Relaxed structures: SrMg2InSn

In SrMg2InSn, a fraction x of the Mg atoms was replaced by Cd. Every composition used one cell of 10 atoms with 4 of these sites, and the atoms and the lattice relaxed.

SrMg2InSn (Fmm2), relaxed in PBEsol (our DFT code):
{"group": "Fmm2", "cell": {"a": 6.581, "b": 6.589, "c": 12.584}, "sites": [["In", "4a", 0, 0, 0.3862], ["Mg", "8b", 0.25, 0.25, 0.2489], ["Sn", "4a", 0, 0, 0.6097], ["Sr", "4a", 0, 0, 0.0017]]}

SrMg2InSn (Fmm2), relaxed in r2SCAN (our DFT code):
{"group": "Fmm2", "cell": {"a": 6.648, "b": 6.654, "c": 12.632}, "sites": [["In", "4a", 0, 0, 0.3858], ["Mg", "8b", 0.25, 0.25, 0.2488], ["Sn", "4a", 0, 0, 0.6106], ["Sr", "4a", 0, 0, 0.0015]]}

SrMg2InSn (Fmm2), relaxed in HSE06 (our DFT code):
{"group": "Fmm2", "cell": {"a": 6.654, "b": 6.661, "c": 12.665}, "sites": [["In", "4a", 0, 0, 0.3864], ["Mg", "8b", 0.25, 0.25, 0.2483], ["Sn", "4a", 0, 0, 0.6102], ["Sr", "4a", 0, 0, 0.0021]]}

Sr2Mg3CdIn2Sn2 (C2), relaxed in r2SCAN (our DFT code):
{"group": "C2", "cell": {"a": 6.644, "b": 12.596, "c": 6.638, "beta": 90.06}, "sites": [["Cd", "2b", 0, 0.503, 0.5], ["In", "4c", 0.246, 0.1354, 0.7538], ["Mg", "2a", 0, 0.4979, 0], ["Mg", "2a", 0, 0.9978, 0], ["Mg", "2b", 0, 0.9986, 0.5], ["Sn", "4c", 0.2477, 0.8602, 0.2491], ["Sr", "4c", 0.2495, 0.2511, 0.2539]]}

SrMgCdInSn (C2), relaxed in PBEsol (our DFT code):
{"group": "C2", "cell": {"a": 6.552, "b": 12.5, "c": 4.634, "beta": 134.94}, "sites": [["Cd", "2b", 0, 0.7511, 0.5], ["In", "2a", 0, 0.3855, 0], ["Mg", "2b", 0, 0.2483, 0.5], ["Sn", "2a", 0, 0.6094, 0], ["Sr", "2a", 0, 0.0012, 0]]}

SrMgCdInSn (C2), relaxed in r2SCAN (our DFT code):
{"group": "C2", "cell": {"a": 6.631, "b": 12.557, "c": 4.686, "beta": 134.88}, "sites": [["Cd", "2a", 0, 0.7519, 0], ["In", "2b", 0, 0.385, 0.5], ["Mg", "2a", 0, 0.2477, 0], ["Sn", "2b", 0, 0.6098, 0.5], ["Sr", "2b", 0, 0.0009, 0.5]]}

SrMgCdInSn (C2), relaxed in HSE06 (our DFT code):
{"group": "C2", "cell": {"a": 6.645, "b": 12.594, "c": 4.698, "beta": 134.9}, "sites": [["Cd", "2b", 0, 0.7512, 0.5], ["In", "2a", 0, 0.3856, 0], ["Mg", "2b", 0, 0.2475, 0.5], ["Sn", "2a", 0, 0.6096, 0], ["Sr", "2a", 0, 0.0016, 0]]}

Sr2MgCd3In2Sn2 (C2), relaxed in r2SCAN (our DFT code):
{"group": "C2", "cell": {"a": 6.657, "b": 12.507, "c": 6.646, "beta": 90.05}, "sites": [["Cd", "2a", 0, 0.0007, 0], ["Cd", "2b", 0, 0.0027, 0.5], ["Cd", "2b", 0, 0.5017, 0.5], ["In", "4c", 0.2461, 0.6344, 0.2458], ["Mg", "2a", 0, 0.4962, 0], ["Sn", "4c", 0.2484, 0.3596, 0.7501], ["Sr", "4c", 0.2496, 0.7507, 0.7462]]}

SrCd2InSn (Fmm2), relaxed in PBEsol (our DFT code):
{"group": "Fmm2", "cell": {"a": 6.581, "b": 6.597, "c": 12.34}, "sites": [["Cd", "8b", 0.25, 0.25, 0.2506], ["In", "4a", 0, 0, 0.3839], ["Sn", "4a", 0, 0, 0.6097], ["Sr", "4a", 0, 0, 0.0006]]}

SrCd2InSn (Fmm2), relaxed in rMS-RPBEl (VASP):
{"group": "Fmm2", "cell": {"a": 6.711, "b": 6.733, "c": 12.456}, "sites": [["Cd", "8b", 0.25, 0.25, 0.2505], ["In", "4a", 0, 0, 0.3838], ["Sn", "4a", 0, 0, 0.611], ["Sr", "4a", 0, 0, 0.9997]]}

SrCd2InSn (Fmm2), relaxed in r2SCAN (our DFT code):
{"group": "Fmm2", "cell": {"a": 6.667, "b": 6.68, "c": 12.446}, "sites": [["Cd", "8b", 0.25, 0.25, 0.2507], ["In", "4a", 0, 0, 0.3838], ["Sn", "4a", 0, 0, 0.6095], ["Sr", "4a", 0, 0, 0.0006]]}
